Relaxed structures: FeTe2

In FeTe2, one Te atom in 16 was replaced by S or Sb. All runs used one cell of 24 atoms, in which the atoms and the lattice relaxed.

S substituting for Te in FeTe2 (Pnnm), 1 in 16, relaxed in PBE (VASP):
24
Lattice="-5.2453 6.2354 0 -5.1922 -6.1903 0 5.2187 -0.0225 7.7238" pbc="T T T"
Fe -5.123 -6.074 0
S -3.977 -3.94 0
Te -6.327 -2.274 0
Fe -5.221 0.005 0
Te -4.041 2.267 0
Te -6.417 4.026 0
Fe -2.662 -3.126 1.839
Te -3.802 -0.855 1.919
Te -6.657 0.884 1.914
Te -1.409 0.886 1.927
Fe -2.609 3.117 1.939
Te -3.802 5.38 1.922
Te -4.035 -3.957 3.845
Te -1.201 -2.25 3.82
Fe -5.227 0.012 3.861
Fe -0.008 -0.01 3.863
Te -4.061 2.256 3.879
Te -1.227 3.963 3.904
Te -1.382 -5.327 5.797
Fe -2.583 -3.096 5.785
Te 1.417 -0.878 5.805
Te -3.775 -0.832 5.802
Te -1.438 0.861 5.81
Fe -2.688 3.087 5.884

Sb substituting for Te in FeTe2 (Pnnm), 1 in 16, relaxed in PBE (VASP):
24
Lattice="-5.2794 6.2464 0 -5.2992 -6.2632 0 5.2893 0.0084 7.7052" pbc="T T T"
Sb -4.105 -4.031 0
Te -6.452 -2.287 0
Fe -5.287 0.007 0
Fe -0.023 -0.024 0
Te -4.09 2.248 0
Te -6.49 3.984 0
Fe -2.636 -3.126 1.935
Te -3.838 -0.891 1.92
Te -6.746 0.876 1.916
Te -1.444 0.879 1.92
Fe -2.651 3.126 1.935
Te -3.837 5.375 1.919
Te -4.1 -4.009 3.843
Fe -5.289 -0.005 3.848
Te -1.186 4.01 3.845
Te -1.196 -2.245 3.86
Fe 0.001 0.003 3.857
Te -4.09 2.246 3.862
Te -1.454 -5.376 5.786
Fe -2.661 -3.129 5.77
Te -3.847 -0.88 5.786
Te 1.451 -0.883 5.785
Te -1.457 0.884 5.789
Fe -2.626 3.129 5.77
